CdPbCSe (R3m)

This crystal was modelled from CdGeCSe (R3m; itself made from InSb by substitution) by replacing Ge by Pb.

VASP relaxed the cell in PBEsol, with PBE PAW potentials (C, Se, Cd, Pb_d), a 520 eV cutoff, Gaussian smearing of 0.1 eV. A copy was also relaxed with the machine-learned potential PET-MAD-S 1.6.

Computing times, on virtual CPUs of a shared server
Method | k-points | One run
PBEsol (VASP) | 12×12×12 | not given
r2SCAN (GPAW) | 12×12×12 | 11 min on 6 CPUs
PET-MAD-S 1.6 | n/a | under 1 s on 1 CPU
One run is the wall time to compute the 4-atom cell from scratch, at fixed geometry with those k-points, plus any analysis of its bands, orbitals and charges, which differs between methods.

The density of states is a broadened average over interpolated bands, and can be 20% or more from the value at the Fermi level itself. The formation energy's elemental references include diamond-cubic C.

{"space_group": "R3m (No. 160, hexagonal axes)", "abc_angstrom": [3.901, 3.901, 20.71], "angles": [90, 90, 120], "sites": [["C", "3a", 0, 0, 0.6247], ["Pb", "3a", 0, 0, 0.9873], ["Se", "3a", 0, 0, 0.1205], ["Cd", "3a", 0, 0, 0.5175]]}

At 0 K, PET-MAD-S 1.6 finds no imaginary vibration in a supercell of 16 atoms. In PBEsol it is unstable against its elements.

Property | Method and value
Formation energy (eV/atom) | PBEsol gives 0.576, PET-MAD-S 1.6 gives 0.442
Volume per atom (Å³) | PBEsol gives 22.74, PET-MAD-S 1.6 gives 23.23
Bulk modulus (GPa) | PET-MAD-S 1.6 gives 62
Density of states at E_F (states/eV per atom) | PBEsol gives 0.09

It has no band gap in PBEsol.